Crystal record: Zr4AuZn3 (P4/mmm)

Zr4AuZn3 was modelled from Zr4CuZn3 (P4/mmm) by replacing Cu by Au.

Structure relaxed by r2SCAN in our DFT code. Also run on that structure: the hybrid HSE06 (our DFT code). Relaxed separately: PBEsol (our DFT code) and the machine-learned potential PET-OMat-S.

Computing times, on virtual CPUs of a shared AMD EPYC server
Method | k-points | One run
r2SCAN (our DFT code) | 11×11×3 | 48 s on 1 CPU
r2SCAN (GPAW) | 11×11×3 | not given
PBEsol (our DFT code) | 11×11×3 | 28 s on 1 CPU
OFR2 (VASP) | 11×11×3 | not given
r2SCAN+SOC (our DFT code) | 11×11×3 | 62 s on 2 CPUs
HSE06 (our DFT code) | 9×9×3 | 32 s on 6 CPUs
HSEsol (our DFT code) | 9×9×3 | 34 s on 6 CPUs
PET-OMat-S | n/a | under 1 s on 1 CPU
One run is the wall time to compute the 8-atom cell from scratch, at fixed geometry with those k-points, plus any analysis of its bands, orbitals and charges, which differs between methods.

HSE06 tends to make a metal's bands too wide and its moments too large, so a GGA is often nearer to measurement. The density of states is a broadened average over interpolated bands, and can be 20% or more from the value at the Fermi level itself.

data_Zr4AuZn3
_symmetry_space_group_name_H-M 'P4/mmm'
_symmetry_Int_Tables_number 123
_cell_length_a 3.312
_cell_length_b 3.312
_cell_length_c 13.666
_cell_angle_alpha 90
_cell_angle_beta 90
_cell_angle_gamma 90
loop_
_atom_site_label
_atom_site_fract_x
_atom_site_fract_y
_atom_site_fract_z
Au1 0.5 0.5 0
Zn1 0.5 0.5 0.5
Zn2 0.5 0.5 0.2555
Zr1 0 0 0.1329
Zr2 0 0 0.3781

Formation energy (eV/atom): r2SCAN gives −0.361, PBEsol gives −0.344, PET-OMat-S gives −0.339
Volume per atom (Å³): r2SCAN gives 18.74, PBEsol gives 18.22, PET-OMat-S gives 18.95
Bulk modulus (GPa): PBEsol gives 124, PET-OMat-S gives 107
Density of states at E_F (states/eV per atom): r2SCAN gives 0.58, HSE06 gives 0.46, PBEsol gives 0.63
Shear modulus (GPa): PBEsol gives 35, PET-OMat-S gives 29
Debye temperature from elasticity (K): PBEsol gives 259, PET-OMat-S gives 234
Highest phonon at Γ (cm⁻¹): PBEsol gives 189, PET-OMat-S gives 184

It has no band gap in r2SCAN, and the states at the Fermi level are mainly Zr d. It has none in HSE06 or HSEsol either.

At 0 K, PBEsol finds an imaginary vibration in a supercell of 256 atoms, which may only come from too few k-points.